Relaxed structures from a DFT study of interstitial Cr in Pb2ZrTiO6 (R3m)

They can include metastable forms and reference structures, such as a clean host or a free molecule. Learned potentials proposed many of the starting structures, and made any amorphous part.

A periodic cell (CrO36Pb12Ti6Zr6, charge +4, atomic moments summing to 1.8 μB), relaxed in r2SCAN:
61
Lattice="5.7339 -6.621 -4.7477 -2.867 8.2762 -4.7477 5.7339 6.621 4.7477" pbc="T T T"
O 4.186 2.392 -7.573
Cr 1.335 4.059 -6.372
Ti 2.935 1.543 -6.268
O 2.668 3.306 -5.314
O 1.339 5.605 -5.314
O 7.098 5.628 -5.323
O 4.283 5.758 -5.3
O 5.656 -1.708 -5.209
O 4.227 0.758 -5.242
Pb 3.079 -1.606 -4.855
Pb 5.77 3.473 -4.868
Zr 5.757 0.094 -3.859
Zr 2.866 4.974 -3.875
Zr 8.572 5.053 -3.883
O 4.306 4.005 -2.892
O 7.042 4.077 -2.858
O 4.182 8.972 -2.903
Pb 6.227 -2.948 -2.752
O 4.22 -0.939 -2.839
O 7.182 -0.932 -2.799
O 5.625 1.727 -2.755
O 2.731 6.694 -2.838
O 8.437 6.773 -2.846
O 1.512 9.103 -2.779
O 1.342 4.07 -2.736
O 7.122 9.205 -2.71
Pb 8.707 1.741 -2.552
Pb 3.002 1.828 -2.514
Pb 0.165 6.563 -2.466
Pb 5.763 6.695 -2.44
Ti 2.805 -1.56 -1.521
Ti 8.701 -1.63 -1.508
Ti 0.046 3.321 -1.465
Ti 5.744 3.329 -1.541
Ti 2.845 8.273 -1.532
O 9.954 2.466 -0.579
O 5.571 4.983 -0.586
O 8.615 -0.062 -0.513
O 2.872 -0.048 -0.488
O 1.302 2.383 -0.458
O 4.195 2.549 -0.549
O 7.055 2.494 -0.483
O 7.167 7.374 -0.539
O 1.411 7.454 -0.538
O 4.303 7.505 -0.506
O 2.987 9.906 -0.497
O 4.234 12.482 -0.532
Pb 3.068 4.952 -0.176
Pb 5.757 -0.016 -0.099
Pb 0.112 0.143 -0.109
Pb 5.345 9.698 0.104
Zr 8.488 1.609 0.69
Zr 5.815 6.54 0.847
Zr 2.908 1.607 0.878
O 2.723 3.403 1.863
O 7.25 5.603 1.902
O 4.23 5.669 1.912
O 5.579 8.334 1.872
O 4.31 10.666 1.888
O 8.655 3.206 2.063
Pb 5.813 3.293 2.298

A periodic cell (CrO36Pb12Ti6Zr6, charge +2, atomic moments summing to 3.4 μB), relaxed in r2SCAN:
61
Lattice="5.7339 -6.621 -4.7477 -2.867 8.2762 -4.7477 5.7339 6.621 4.7477" pbc="T T T"
O 4.243 2.373 -7.592
Cr 1.416 4.121 -6.376
Ti 2.927 1.6 -6.269
O 4.247 0.753 -5.271
O 2.801 3.269 -5.262
O 1.367 5.749 -5.263
O 7.123 5.686 -5.314
O 5.632 -1.718 -5.176
O 4.346 5.806 -5.227
Pb 3.084 -1.617 -4.872
Pb 5.732 3.52 -4.872
Zr 5.78 0.091 -3.877
Zr 2.859 4.962 -3.901
Zr 8.577 5.037 -3.867
Pb 6.219 -3.014 -3.055
O 4.183 -0.84 -2.85
O 4.308 4.033 -2.866
O 7.022 4.108 -2.851
O 4.224 8.966 -2.869
O 7.207 -0.878 -2.798
O 5.609 1.756 -2.799
O 2.781 6.69 -2.837
O 8.476 6.752 -2.842
O 1.525 9.041 -2.815
O 7.188 9.135 -2.762
O 1.336 4.111 -2.723
Pb 8.735 1.653 -2.466
Pb 3.087 1.772 -2.548
Pb 0.134 6.611 -2.501
Pb 5.785 6.706 -2.445
Ti 0.048 3.317 -1.551
Ti 2.852 -1.581 -1.521
Ti 8.646 -1.648 -1.503
Ti 5.778 3.331 -1.531
Ti 2.833 8.272 -1.538
O 4.215 2.546 -0.566
O 9.958 2.489 -0.554
O 5.591 4.974 -0.554
O 1.408 7.428 -0.565
O 2.814 -0.003 -0.529
O 8.586 -0.019 -0.546
O 7.074 2.471 -0.506
O 7.163 7.4 -0.535
O 4.277 7.462 -0.503
O 2.914 9.903 -0.515
O 4.249 12.459 -0.52
O 1.284 2.449 -0.402
Pb 3.133 4.992 -0.202
Pb 5.857 -0.079 -0.11
Pb 0.131 0.103 -0.092
Pb 5.294 9.698 0.037
Zr 8.55 1.644 0.762
Zr 2.958 1.618 0.856
Zr 5.826 6.574 0.877
O 2.808 3.395 1.885
O 7.212 5.614 1.927
O 4.23 5.706 1.9
O 8.624 3.307 2.007
O 5.612 8.326 1.958
O 4.301 10.716 1.955
Pb 5.816 3.39 2.31

A periodic cell (CrO36Pb12Ti6Zr6, charge +6), relaxed in r2SCAN:
61
Lattice="5.7339 -6.621 -4.7477 -2.867 8.2762 -4.7477 5.7339 6.621 4.7477" pbc="T T T"
O 1.592 2.635 -7.714
O 4.027 2.628 -7.715
Ti 2.925 1.57 -6.216
O 1.529 5.852 -5.357
O 5.826 -1.693 -5.27
O 4.349 0.947 -5.282
O 2.786 3.328 -5.295
O 7.274 5.96 -5.264
O 4.33 5.843 -5.209
Pb 0.275 3.186 -4.996
Pb 5.896 3.261 -4.881
Pb 2.839 8.103 -4.849
Cr 5.638 -4.908 -4.007
Zr 5.672 -0.02 -3.954
Zr 2.951 4.89 -3.849
Zr 8.659 4.939 -3.824
O 1.274 4.185 -2.877
O 7.044 4.244 -2.86
O 2.759 6.705 -2.853
O 7.117 -0.934 -2.769
O 4.132 -0.767 -2.815
O 0.125 1.781 -2.805
O 5.862 1.778 -2.846
O 8.596 6.767 -2.807
O 4.091 9.131 -2.795
O 4.394 4.15 -2.717
O 1.382 9.004 -2.704
Pb 2.82 1.374 -2.574
Pb 8.395 1.595 -2.613
Pb 5.839 6.421 -2.559
Pb 0.245 6.661 -2.566
Pb 2.901 11.43 -2.464
Pb 6.078 -2.937 -2.293
Ti 0.004 3.442 -1.727
Ti 2.984 -1.776 -1.639
Ti 8.735 -1.577 -1.486
Ti 5.667 3.293 -1.537
Ti 2.888 8.246 -1.454
O 7.288 2.628 -0.602
O 2.751 0.014 -0.491
O 8.484 0.037 -0.53
O 4.346 2.512 -0.47
O 5.874 5 -0.522
O 1.489 7.383 -0.457
O 4.277 7.452 -0.519
O 7.181 7.544 -0.503
O 2.751 9.934 -0.488
O 4.321 12.437 -0.505
O 1.178 2.409 -0.268
O 10.192 2.396 -0.292
Pb 8.388 4.842 -0.282
Pb 2.797 5.033 -0.088
Zr 8.358 1.619 0.805
Zr 5.668 6.651 0.816
Zr 3.027 1.674 0.85
O 8.486 3.416 1.893
O 4.147 5.826 1.923
O 2.77 3.394 1.987
O 7.119 5.827 2.075
O 4.216 10.617 2.151
Pb 6.105 6.093 4.142

A periodic cell (CrO36Pb12Ti6Zr6, charge +3, atomic moments summing to 2.7 μB), relaxed in r2SCAN:
61
Lattice="5.7339 -6.621 -4.7477 -2.867 8.2762 -4.7477 5.7339 6.621 4.7477" pbc="T T T"
O 4.219 2.365 -7.575
Cr 1.339 4.07 -6.378
Ti 2.922 1.571 -6.26
O 2.733 3.272 -5.291
O 7.097 5.643 -5.317
O 1.335 5.677 -5.289
O 4.29 5.771 -5.292
O 5.65 -1.708 -5.205
O 4.223 0.757 -5.241
Pb 5.742 3.477 -4.864
Pb 3.064 -1.619 -4.833
Zr 5.755 0.088 -3.877
Zr 2.849 4.957 -3.891
Zr 8.565 5.044 -3.878
O 4.305 4.018 -2.886
O 7.037 4.063 -2.861
O 4.198 8.948 -2.9
Pb 6.238 -2.959 -2.773
O 4.205 -0.907 -2.849
O 7.176 -0.933 -2.805
O 5.602 1.727 -2.771
O 2.726 6.685 -2.839
O 8.452 6.744 -2.836
O 1.523 9.096 -2.795
O 7.154 9.132 -2.769
O 1.327 4.07 -2.74
Pb 8.695 1.731 -2.517
Pb 3.036 1.794 -2.531
Pb 0.157 6.578 -2.484
Pb 5.777 6.723 -2.443
Ti 2.818 -1.576 -1.512
Ti 8.695 -1.625 -1.507
Ti 0.044 3.318 -1.46
Ti 5.753 3.324 -1.536
Ti 2.85 8.27 -1.526
O 9.942 2.481 -0.582
O 4.191 2.56 -0.555
O 5.585 4.97 -0.573
O 2.877 -0.029 -0.503
O 8.61 -0.042 -0.543
O 7.056 2.467 -0.503
O 7.152 7.379 -0.538
O 1.401 7.46 -0.546
O 4.287 7.481 -0.509
O 2.985 9.904 -0.509
O 4.223 12.489 -0.523
O 1.288 2.403 -0.43
Pb 3.09 4.945 -0.193
Pb 5.773 -0.051 -0.092
Pb 0.094 0.13 -0.064
Pb 5.361 9.715 0.122
Zr 8.511 1.621 0.736
Zr 2.92 1.6 0.869
Zr 5.809 6.549 0.855
O 2.724 3.396 1.866
O 7.232 5.634 1.915
O 4.225 5.659 1.901
O 5.569 8.336 1.885
O 4.305 10.668 1.892
O 8.595 3.263 2.016
Pb 5.84 3.315 2.302

A periodic cell (CrO36Pb12Ti6Zr6, charge +5, atomic moments summing to 0.9 μB), relaxed in r2SCAN:
61
Lattice="5.7339 -6.621 -4.7477 -2.867 8.2762 -4.7477 5.7339 6.621 4.7477" pbc="T T T"
O 4.172 2.403 -7.566
Cr 1.318 4.046 -6.358
Ti 2.938 1.508 -6.291
O 2.613 3.325 -5.35
O 1.329 5.569 -5.331
O 7.089 5.609 -5.331
O 4.259 5.748 -5.312
O 5.667 -1.702 -5.215
O 4.225 0.744 -5.247
Pb 3.088 -1.593 -4.877
Pb 5.782 3.457 -4.868
Zr 5.764 0.095 -3.858
Zr 2.877 4.994 -3.858
Zr 8.569 5.045 -3.895
O 4.304 4.009 -2.89
O 7.042 4.071 -2.861
O 8.429 6.773 -2.859
O 4.197 8.981 -2.897
Pb 6.216 -2.935 -2.754
O 4.23 -0.967 -2.833
O 7.189 -0.923 -2.795
O 1.327 4.069 -2.77
O 2.736 6.703 -2.831
O 1.524 9.126 -2.774
O 5.619 1.724 -2.748
O 7.126 9.232 -2.673
Pb 8.703 1.742 -2.568
Pb 3.004 1.83 -2.502
Pb 0.168 6.556 -2.456
Pb 5.749 6.673 -2.441
Ti 8.699 -1.634 -1.516
Ti 2.796 -1.539 -1.525
Ti 0.048 3.321 -1.457
Ti 5.743 3.328 -1.54
Ti 2.852 8.28 -1.528
O 9.961 2.475 -0.558
O 5.576 4.986 -0.591
O 8.627 -0.073 -0.502
O 2.868 -0.039 -0.486
O 1.313 2.387 -0.469
O 7.058 2.492 -0.476
O 4.198 2.552 -0.542
O 7.174 7.381 -0.542
O 1.413 7.471 -0.53
O 4.312 7.511 -0.502
O 3.004 9.909 -0.491
O 4.238 12.488 -0.534
Pb 3.063 4.951 -0.174
Pb 5.745 0.009 -0.1
Pb 0.139 0.134 -0.139
Pb 5.341 9.698 0.131
Zr 8.48 1.591 0.664
Zr 5.816 6.539 0.84
Zr 2.905 1.613 0.887
O 2.718 3.409 1.861
O 7.26 5.602 1.897
O 4.241 5.659 1.917
O 5.576 8.333 1.876
O 4.305 10.667 1.894
O 8.698 3.181 2.116
Pb 5.777 3.296 2.292

A periodic cell (CrO36Pb12Ti6Zr6, charge +6), relaxed in r2SCAN:
61
Lattice="5.7339 -6.621 -4.7477 -2.867 8.2762 -4.7477 5.7339 6.621 4.7477" pbc="T T T"
O 4.07 2.506 -7.627
Ti 2.92 1.593 -6.229
O 7.387 5.948 -5.394
O 5.636 -1.658 -5.279
O 1.474 5.832 -5.298
O 4.241 0.838 -5.247
O 2.741 3.291 -5.236
Pb 3.134 -1.719 -5.067
O 4.422 5.761 -5.137
Pb 5.84 3.126 -4.997
Pb 0.194 3.28 -4.944
Zr 5.852 -0.053 -3.892
Zr 8.58 4.849 -3.85
Zr 2.925 4.924 -3.872
O 6.869 4.243 -2.95
O 4.187 -0.782 -2.865
O 5.642 1.76 -2.855
O 1.194 4.245 -2.897
O 8.405 6.726 -2.87
O 4.046 9.204 -2.857
O 2.745 6.725 -2.828
O 1.405 9.075 -2.833
O 7.158 9.184 -2.795
O 7.319 -0.836 -2.738
Pb 3.094 1.631 -2.679
Pb 5.879 6.532 -2.659
O 4.103 3.993 -2.559
Pb 5.63 -3.495 -2.547
Pb 8.738 1.623 -2.457
Pb 0.128 6.498 -2.537
Ti 3.097 -1.64 -1.613
Ti 0.074 3.275 -1.602
Ti 5.782 3.321 -1.56
Ti 8.453 -1.714 -1.547
Ti 2.835 8.186 -1.495
O 7.286 2.59 -0.655
O 2.961 -0.015 -0.567
O 1.56 2.624 -0.607
O 5.682 4.997 -0.56
O 1.342 7.486 -0.561
O 2.655 9.944 -0.553
O 4.156 12.535 -0.618
O 8.735 -0.038 -0.46
O 10.192 2.371 -0.454
O 4.19 7.485 -0.468
O 7.142 7.514 -0.545
Pb 3.012 4.715 -0.354
O 4.491 2.494 -0.298
Pb 5.628 -0.114 -0.149
Pb 11.127 0.282 0.146
Zr 5.727 6.724 0.62
Zr 2.731 1.559 0.741
Zr 8.455 1.723 0.851
O 5.72 8.408 1.843
Pb 5.383 2.703 1.87
O 8.667 3.472 1.887
O 2.999 3.376 1.968
O 4.533 5.694 2.131
O 7.027 5.706 2.098
O 4.168 10.651 2.104
Cr 5.833 5.004 3.107

A periodic cell (CrO36Pb12Ti6Zr6, charge +5, atomic moments summing to 0.9 μB), relaxed in r2SCAN:
61
Lattice="5.7339 -6.621 -4.7477 -2.867 8.2762 -4.7477 5.7339 6.621 4.7477" pbc="T T T"
O 3.052 0.132 -7.57
O 1.641 2.52 -7.628
O 4.269 2.545 -7.542
Ti 2.877 1.599 -6.207
O 5.788 -1.632 -5.275
O 4.377 0.946 -5.251
O 2.969 3.328 -5.279
O 4.233 5.886 -5.257
O 7.211 5.917 -5.292
O 1.293 5.773 -5.165
Pb 5.565 3.163 -4.922
Zr 5.634 -0.047 -3.886
Zr 2.76 4.902 -3.878
Zr 8.519 4.92 -3.841
O 7.294 -0.767 -2.859
O 4.485 4.198 -2.914
O -1.207 4.279 -2.929
O 5.817 1.771 -2.824
O 2.958 6.715 -2.815
O 4.257 9.115 -2.848
O 1.621 9.2 -2.819
O 4.155 -0.834 -2.745
Pb 8.347 1.562 -2.629
O 1.545 4.016 -2.593
O 7.234 4.083 -2.628
Pb 5.505 6.455 -2.63
Pb 5.792 -3.471 -2.516
Pb 2.661 1.656 -2.467
Pb -0.157 6.535 -2.541
Ti 8.408 -1.677 -1.556
Ti -0.102 3.292 -1.601
Ti 5.631 3.32 -1.559
Ti 2.986 -1.639 -1.549
Ti 2.791 8.21 -1.473
O 8.457 0.042 -0.582
O 4.173 2.592 -0.594
O 9.898 2.634 -0.595
O 5.709 5.027 -0.579
O 4.056 12.574 -0.647
O 2.743 -0.03 -0.451
O 1.469 7.502 -0.458
O 4.301 7.515 -0.534
O 7.257 7.481 -0.462
O 3.024 9.954 -0.51
O 1.244 2.371 -0.44
O 6.981 2.57 -0.319
Pb 2.591 4.881 -0.305
Pb 8.409 4.721 -0.25
Pb 5.517 9.886 -0.236
Pb 5.831 -0.131 -0.14
Pb 0.251 0.301 0.154
Zr 5.738 6.717 0.658
Zr 8.7 1.593 0.776
Zr 2.962 1.708 0.858
Pb 6.006 2.737 1.858
O 2.75 3.468 1.91
O 5.715 8.432 1.851
O 8.474 3.384 1.955
O 4.436 5.724 2.123
O 7.003 5.748 2.06
Cr 5.651 5.024 3.123

A periodic cell (CrO78Pb26Ti13Zr13, charge +4, atomic moments summing to 1.8 μB), relaxed in r2SCAN:
131
Lattice="11.4679 -3.3105 4.7477 8.6009 1.6552 -9.4954 2.867 8.2762 9.4954" pbc="T T T"
O 9.999 2.444 -7.616
Ti 8.653 1.654 -6.263
O 10.059 0.839 -5.307
O 7.184 0.86 -5.322
O 12.929 0.881 -5.295
O 15.805 0.857 -5.3
O 8.562 3.331 -5.333
Pb 11.589 3.319 -4.802
Zr 11.537 0.027 -3.851
Zr 17.269 0.022 -3.872
Zr 8.687 4.924 -3.901
O 15.734 -0.903 -2.9
O 18.754 -0.893 -2.874
O 13.032 -0.848 -2.857
O 5.645 1.842 -2.923
O 11.434 1.778 -2.865
O 7.084 4.106 -2.892
O 10.163 4.108 -2.868
O 12.855 4.099 -2.877
O 17.189 1.756 -2.847
Pb 14.492 1.736 -2.569
Pb 8.801 1.607 -2.475
Pb 11.618 6.633 -2.467
Ti 5.827 3.214 -1.554
Ti 14.373 -1.669 -1.536
Ti 17.227 3.345 -1.501
Ti 11.489 3.362 -1.515
O 2.85 0.015 -0.563
O 14.422 -0.037 -0.568
O 4.367 2.426 -0.588
O 7.169 2.5 -0.553
O 10.054 2.51 -0.568
O 12.904 2.519 -0.578
O 15.753 2.505 -0.608
O 11.449 4.999 -0.583
O 12.936 7.439 -0.571
O 8.641 0.03 -0.55
O 18.597 2.484 -0.508
O 17.176 4.96 -0.514
O 10.081 7.476 -0.538
Pb 11.409 -0.034 -0.078
Pb 17.375 0.084 -0.147
Pb 8.723 5.036 -0.057
Pb 14.51 5.068 -0.14
Pb 0.079 0.015 -0.027
Pb 5.837 0.069 -0.049
Zr 14.235 1.591 0.66
Zr 2.938 1.644 0.856
Zr 8.65 1.712 0.88
Zr 11.537 6.634 0.877
O 12.8 0.758 1.803
O 2.822 3.448 1.837
O 18.708 5.705 1.842
O 11.467 -1.551 1.909
O 4.396 0.777 1.91
O 7.108 0.809 1.872
O 10.124 0.793 1.913
O 8.606 3.447 1.873
O 20.025 3.412 1.853
O 13.028 5.644 1.851
O 15.701 5.741 1.861
O 7.276 5.762 1.854
O 9.993 5.755 1.869
O 11.526 8.375 1.891
O 15.766 0.959 1.999
O 14.444 3.239 1.998
Pb 17.801 3.662 1.961
Pb 14.387 -1.631 2.3
Pb 8.663 -1.541 2.299
Pb 5.825 3.378 2.289
Pb 11.493 3.353 2.311
Pb 8.676 8.326 2.285
Pb 14.419 8.442 2.307
Cr 15.718 2.456 3.064
Ti 11.493 0.013 3.206
Ti 8.63 5.007 3.23
Ti 14.283 5.097 3.217
Ti 5.792 0.043 3.251
Ti 20.204 5.039 3.283
O 17.059 1.7 4.121
O 15.733 3.989 4.122
O 18.676 4.175 4.141
O 10.078 -0.781 4.192
O 12.986 -0.724 4.177
O 5.777 1.685 4.186
O 11.621 1.681 4.191
O 4.28 4.119 4.195
O 10.03 4.109 4.164
O 7.164 4.193 4.158
O 12.889 4.224 4.172
O 8.644 6.631 4.196
O 14.386 6.627 4.205
O 20.112 6.667 4.155
Pb 8.626 1.686 4.71
Pb 5.832 6.677 4.681
Pb 11.495 6.716 4.721
Pb 17.301 6.685 4.688
Pb 13.985 1.515 4.837
Zr 17.236 3.326 5.628
Zr 5.779 3.352 5.611
Zr 11.431 3.405 5.614
Zr 8.629 8.316 5.605
O 7.27 2.44 6.619
O 9.974 2.439 6.638
O 12.986 2.463 6.589
O 5.723 5.079 6.641
O 17.155 5.084 6.57
O 4.415 7.411 6.636
O 7.124 7.406 6.635
O 10.131 7.461 6.638
O 12.835 7.452 6.639
O 15.725 2.465 6.698
O 11.447 5.109 6.654
Pb 14.422 4.986 7.033
Pb 8.65 5.07 7.046
Pb 11.505 0.036 7.065
Ti 14.413 1.69 8.01
Ti 11.493 6.647 8.008
Ti 5.755 6.654 7.978
O 12.878 0.87 8.899
O 14.28 3.326 8.94
O 18.633 5.717 8.88
O 7.159 5.764 8.928
O 15.783 5.788 8.913
O 10.022 5.853 8.928
O 12.902 5.805 8.95
Pb 11.686 3.375 9.345
Zr 14.394 4.991 10.382
Zr 8.604 5.063 10.362
O 12.84 4.072 11.356
O 8.625 6.752 11.409

A periodic cell (CrO78Pb26Ti13Zr13, charge +2, atomic moments summing to 3.4 μB), relaxed in r2SCAN:
131
Lattice="11.4679 -3.3105 4.7477 8.6009 1.6552 -9.4954 2.867 8.2762 9.4954" pbc="T T T"
O 9.978 2.436 -7.62
Ti 8.636 1.632 -6.263
O 7.183 0.845 -5.325
O 10.05 0.824 -5.309
O 15.809 0.85 -5.311
O 12.923 0.868 -5.305
O 8.597 3.321 -5.339
Pb 11.594 3.276 -4.804
Zr 11.52 0.006 -3.863
Zr 17.248 0.004 -3.869
Zr 8.712 4.915 -3.892
O 13.013 -0.899 -2.881
O 15.716 -0.908 -2.901
O 18.75 -0.892 -2.881
O 11.463 1.747 -2.865
O 5.678 1.796 -2.906
O 17.202 1.752 -2.858
O 7.127 4.064 -2.89
O 10.176 4.069 -2.867
O 12.868 4.06 -2.874
Pb 8.738 1.636 -2.457
Pb 14.423 1.708 -2.517
Pb 11.577 6.664 -2.445
Ti 14.37 -1.664 -1.534
Ti 5.809 3.252 -1.528
Ti 11.5 3.346 -1.507
Ti 17.223 3.322 -1.544
O 2.869 0.002 -0.564
O 8.651 0.01 -0.557
O 14.378 -0.026 -0.588
O 4.349 2.429 -0.575
O 7.18 2.453 -0.573
O 10.06 2.486 -0.574
O 12.906 2.476 -0.579
O 15.755 2.494 -0.615
O 11.472 4.981 -0.583
O 12.944 7.438 -0.568
O 10.097 7.472 -0.563
O 18.593 2.484 -0.495
O 17.177 4.942 -0.504
Pb 11.45 0.011 -0.064
Pb 5.824 0.079 -0.053
Pb 17.329 0.072 -0.075
Pb 14.492 5.022 -0.077
Pb 8.657 5.05 -0.062
Zr 14.28 1.613 0.738
Zr 2.924 1.621 0.878
Zr 8.651 1.695 0.876
Zr 11.525 6.625 0.868
Pb 17.775 3.637 1.709
O 12.821 0.759 1.841
O 11.459 -1.548 1.896
O 4.406 0.775 1.903
O 7.103 0.815 1.867
O 10.135 0.795 1.9
O 15.825 0.86 1.93
O 14.402 3.328 1.93
O 2.808 3.389 1.915
O 8.578 3.435 1.866
O 20.093 3.4 1.866
O 9.976 5.75 1.858
O 13.01 5.678 1.863
O 7.27 5.763 1.857
O 15.694 5.79 1.855
O 18.737 5.758 1.877
O 11.519 8.369 1.882
Pb 8.665 -1.634 2.299
Pb 14.402 -1.603 2.318
Pb 5.833 3.341 2.286
Pb 11.523 3.367 2.31
Pb 8.62 8.285 2.285
Pb 14.414 8.343 2.31
Cr 15.772 2.473 3.06
Ti 11.465 0 3.222
Ti 8.622 4.99 3.225
Ti 14.318 5.039 3.23
Ti 5.79 0.02 3.251
Ti 20.151 4.999 3.276
O 10.057 -0.801 4.189
O 12.944 -0.777 4.186
O 17.171 1.635 4.175
O 5.774 1.675 4.18
O 11.539 1.667 4.191
O 4.288 4.115 4.212
O 10.028 4.116 4.156
O 15.745 4.097 4.176
O 7.166 4.172 4.16
O 12.881 4.196 4.173
O 18.718 4.173 4.196
O 8.624 6.625 4.181
O 14.367 6.633 4.178
O 20.129 6.658 4.156
Pb 8.62 1.665 4.688
Pb 17.279 6.6 4.683
Pb 5.826 6.66 4.688
Pb 11.5 6.68 4.715
Pb 13.975 1.486 4.826
Zr 5.771 3.337 5.621
Zr 17.211 3.3 5.591
Zr 11.437 3.371 5.629
Zr 8.634 8.309 5.606
O 7.272 2.429 6.616
O 9.945 2.446 6.635
O 5.744 5.07 6.635
O 11.426 5.097 6.636
O 17.186 5.055 6.585
O 4.424 7.396 6.634
O 7.128 7.389 6.625
O 10.135 7.445 6.628
O 12.837 7.41 6.626
O 15.708 2.442 6.7
O 12.946 2.472 6.659
Pb 14.433 4.976 7.024
Pb 8.641 5.057 7.044
Pb 11.549 -0.023 7.072
Ti 14.422 1.663 7.999
Ti 5.766 6.64 7.987
Ti 11.502 6.636 8.001
O 12.883 0.866 8.922
O 18.632 5.733 8.892
O 7.184 5.779 8.921
O 10.022 5.846 8.914
O 12.903 5.77 8.933
O 15.786 5.775 8.903
O 14.289 3.306 8.956
Pb 11.768 3.343 9.322
Pb 2.918 8.274 9.458
Zr 14.409 4.994 10.385
Zr 8.636 5.062 10.362
O 12.861 4.081 11.348
O 8.63 6.757 11.401

A periodic cell (CrO78Pb26Ti13Zr13, charge +6), relaxed in r2SCAN:
131
Lattice="11.4679 -3.3105 4.7477 8.6009 1.6552 -9.4954 2.867 8.2762 9.4954" pbc="T T T"
O 9.904 2.522 -7.54
Ti 8.639 1.605 -6.257
O 7.128 0.845 -5.343
O 12.934 0.806 -5.283
O 10.039 0.893 -5.254
O 8.461 3.305 -5.309
Pb 11.517 3.169 -4.832
Zr 11.472 -0.028 -3.862
Zr 17.192 -0.046 -3.89
Zr 8.684 4.927 -3.91
O 12.961 -0.973 -2.851
O 18.716 -0.892 -2.89
O 11.542 1.746 -2.856
O 17.32 1.738 -2.876
O 5.871 1.762 -2.851
O 7.051 4.219 -2.875
O 12.773 4.171 -2.886
O 15.674 -0.832 -2.816
O 10.084 4.019 -2.83
Pb 11.555 6.592 -2.476
Pb 8.688 1.589 -2.442
Pb 14.372 1.618 -2.427
Ti 14.36 -1.654 -1.575
Ti 5.779 3.277 -1.525
Ti 11.52 3.295 -1.517
Ti 17.257 3.309 -1.508
O 2.85 0.021 -0.582
O 14.251 -0.032 -0.555
O 12.95 2.528 -0.574
O 15.804 2.462 -0.57
O 11.422 4.98 -0.58
O 17.173 4.974 -0.557
O 12.924 7.447 -0.564
O 10.11 7.542 -0.575
O 8.582 0.009 -0.539
O 10.072 2.509 -0.522
O 18.651 2.539 -0.526
O 7.27 2.608 -0.532
O 4.462 2.481 -0.408
Pb 8.724 4.734 -0.251
Pb 5.748 -0.21 -0.159
Pb 17.359 -0.08 -0.083
Pb 11.58 -0.006 -0.058
Pb 14.372 4.901 -0.054
Zr 11.476 6.597 0.847
Zr 2.778 1.574 0.856
Zr 8.676 1.642 0.887
Zr 14.433 1.619 0.856
Zr 17.205 6.571 0.897
O 7.03 0.906 1.846
Pb 5.629 2.704 1.79
O 11.633 -1.558 1.887
O 10.134 0.743 1.93
O 4.392 0.807 1.889
O 12.811 0.9 1.86
O 3.038 3.425 1.862
O 14.306 3.42 1.872
O 20.072 3.403 1.863
O 8.605 3.458 1.888
O 9.875 5.831 1.868
O 12.993 5.788 1.872
O 15.648 5.825 1.912
O 18.766 5.777 1.876
O 11.514 8.375 1.884
O 15.833 0.741 1.981
Pb 17.432 3.108 2.093
O 7.004 5.71 2.082
Pb 11.681 3.124 2.208
Pb 8.5 -1.766 2.257
Pb 14.284 -1.695 2.293
Pb 14.304 8.081 2.264
Pb 8.645 8.263 2.302
Cr 5.771 5.066 3.114
Ti 11.431 -0.038 3.223
Ti 14.307 4.932 3.218
Ti 8.838 4.964 3.181
Ti 20.138 4.957 3.209
Ti 5.727 -0.046 3.286
O 12.864 4.172 4.149
O 4.508 4.33 4.109
O 7.012 4.297 4.096
O 7.223 -0.754 4.183
O 10.118 -0.846 4.23
O 13.049 -0.693 4.171
O 5.676 1.684 4.161
O 11.517 1.65 4.178
O 17.233 1.674 4.191
O 18.702 4.126 4.155
O 8.617 6.601 4.166
O 14.264 6.64 4.18
O 20.067 6.632 4.163
O 10.021 4.149 4.264
O 15.714 4.215 4.256
Pb 14.287 1.411 4.503
Pb 8.651 1.544 4.695
Pb 11.583 6.52 4.701
Pb 22.838 6.511 4.656
Pb 17.161 6.631 4.664
Pb 5.804 7.104 4.835
Zr 17.218 3.444 5.328
Zr 11.497 3.27 5.606
Zr 8.724 8.257 5.616
Zr 5.764 3.257 5.68
O 7.29 2.393 6.589
O 13.112 2.434 6.564
O 11.575 5.034 6.639
O 17.304 5.066 6.563
O 4.433 7.4 6.573
O 7.096 7.452 6.609
O 9.979 2.473 6.658
O 5.792 5.037 6.679
O 10.137 7.346 6.67
O 12.818 7.427 6.657
O 15.982 2.435 6.857
Pb 11.31 -0.194 6.973
Pb 8.685 4.92 7.029
Pb 14.285 4.984 7.028
Ti 14.165 1.651 7.903
Ti 5.76 6.553 8.01
Ti 11.49 6.625 8.011
O 12.969 0.759 8.933
O 14.267 3.264 8.912
O 15.862 5.632 8.925
O 10.069 5.781 8.945
O 12.971 5.838 8.937
O 18.585 5.69 8.966
O 7.232 5.895 8.963
Pb 11.445 3.296 9.417
Zr 14.294 4.96 10.337
O 12.829 4.122 11.387
O 8.708 6.738 11.38
